Computed properties of TaMo2CrN2 (P4mm)

The starting structure is that of TaMoN (P4/nmm), with half of the Ta replaced by Cr in one ordered arrangement.

How was it computed?
The geometry is from PBEsol (VASP, 520 eV cutoff) under symmetry constraints. Single-point runs followed with r2SCAN (Quantum ESPRESSO). Values from the machine-learned potential MACE-MPA-0 follow a separate relaxation.

Computing times, on virtual CPUs of a shared AMD EPYC server
Method | k-points | One run
PBEsol (VASP) | 12×12×5 | not given
r2SCAN (Quantum ESPRESSO) | 12×12×5 | 15 min on 12 CPUs
OFR2 (VASP) | 12×12×5 | not given
HSE06 (VASP) | 7×7×3 | not given
MACE-MPA-0 | n/a | under 1 s on 1 CPU
PBEsol+DMFT (w2dynamics) | 18×18×8 | not given
One run is the wall time to compute the 6-atom cell from scratch, at fixed geometry with those k-points, plus any analysis of its bands, orbitals and charges, which differs between methods. DMFT's k-points and times are for primitive cells, which can have fewer atoms, and one run covers its bands and all the iterations of its loop.

Bulk TaMo2CrN2 was computed with parallel spins. At its relaxed geometry under PBEsol, one antiparallel start ends about 30 meV per magnetic atom higher, and no other order was tried.

What does the calculation predict?
Property | Method and value
Formation energy (eV/atom) | PBEsol gives −0.607, MACE-MPA-0 gives −0.531
Spin moment per atom (μB) | PBEsol gives 0.29, r2SCAN gives 0.03
Volume per atom (Å³) | PBEsol gives 11.59, MACE-MPA-0 gives 11.63
Bulk modulus (GPa) | MACE-MPA-0 gives 257

It has no band gap in PBEsol, and the states at the Fermi level are mainly Cr d and Mo d. Dynamical mean-field theory (PBEsol+DMFT in w2dynamics; U = 5.7 eV and J = 0.7 eV on Cr d; U = 3.7 eV and J = 0.53 eV on Mo d; a static U of 6 eV on N p) describes the paramagnet at 600 K. Such results depend on U and J, and some true Mott insulators stay metals. The paramagnet is a bad metal, in which d electrons of Cr scatter too strongly to form quasiparticles, so it has no mass enhancement. It has unscreened d moments of up to 2.0 μB.

What is known of its stability?
At 0 K, MACE-MPA-0 finds no imaginary vibration in a supercell of 24 atoms.

Where are the atoms?
The crystal is tetragonal (P4mm). Its primitive cell in JSON:
{"lattice_angstrom": [[3.0326, 0.0, 0.0], [0.0, 3.0326, 0.0], [0.0, 0.0, 7.5622]], "species": ["N", "N", "Cr", "Mo", "Mo", "Ta"], "fractional": [[0.0, 0.0, 0.3794], [0.5, 0.5, 0.6307], [0.0, 0.0, 0.656], [0.5, 0.5, 0.8948], [0.0, 0.0, 0.0919], [0.5, 0.5, 0.3472]]}